Relaxed structures: Ni6MnO8

A uniaxial stress strained Ni6MnO8 along [110]. Positive strain is tensile. The atoms and the rest of the lattice relaxed, so that the only stress is the imposed one.

Ni6MnO8 (Fm-3m), -0.5% uniaxial strain along [110], spin-polarized, not the ground state, relaxed in PBE (VASP):
{"group": "Immm", "cell": {"a": 5.906, "b": 5.942, "c": 8.414}, "sites": [["Mn", "2a", 0, 0, 0], ["Ni", "2b", 0, 0.5, 0.5], ["Ni", "2d", 0, 0.5, 0], ["Ni", "8k", 0.25, 0.25, 0.25], ["O", "4i", 0, 0, 0.2276], ["O", "4j", 0, 0.5, 0.2497], ["O", "8n", 0.2286, 0.2282, 0]]}

Ni6MnO8 (Fm-3m), -1% uniaxial strain along [110], spin-polarized, not the ground state, relaxed in PBE (VASP):
{"group": "Immm", "cell": {"a": 5.876, "b": 5.948, "c": 8.435}, "sites": [["Mn", "2a", 0, 0, 0], ["Ni", "2b", 0, 0.5, 0.5], ["Ni", "2d", 0, 0.5, 0], ["Ni", "8k", 0.25, 0.25, 0.25], ["O", "4i", 0, 0, 0.227], ["O", "4j", 0, 0.5, 0.2493], ["O", "8n", 0.2292, 0.2283, 0]]}

Ni6MnO8 (Fm-3m), -1.5% uniaxial strain along [110], spin-polarized, not the ground state, relaxed in PBE (VASP):
{"group": "Immm", "cell": {"a": 5.847, "b": 5.954, "c": 8.455}, "sites": [["Mn", "2a", 0, 0, 0], ["Ni", "2b", 0, 0.5, 0.5], ["Ni", "2d", 0, 0.5, 0], ["Ni", "8k", 0.25, 0.25, 0.25], ["O", "4i", 0, 0, 0.2266], ["O", "4j", 0, 0.5, 0.2489], ["O", "8n", 0.2297, 0.2285, 0]]}

Ni6MnO8 (Fm-3m), -1.5% uniaxial strain along [110], other dimensions held, spin-polarized, not the ground state, relaxed in PBE (VASP):
{"group": "Immm", "cell": {"a": 5.847, "b": 5.936, "c": 8.394}, "sites": [["Mn", "2a", 0, 0, 0], ["Ni", "2b", 0, 0.5, 0.5], ["Ni", "2d", 0, 0.5, 0], ["Ni", "8k", 0.25, 0.25, 0.25], ["O", "4i", 0, 0, 0.2279], ["O", "4j", 0, 0.5, 0.2493], ["O", "8n", 0.2299, 0.2289, 0]]}
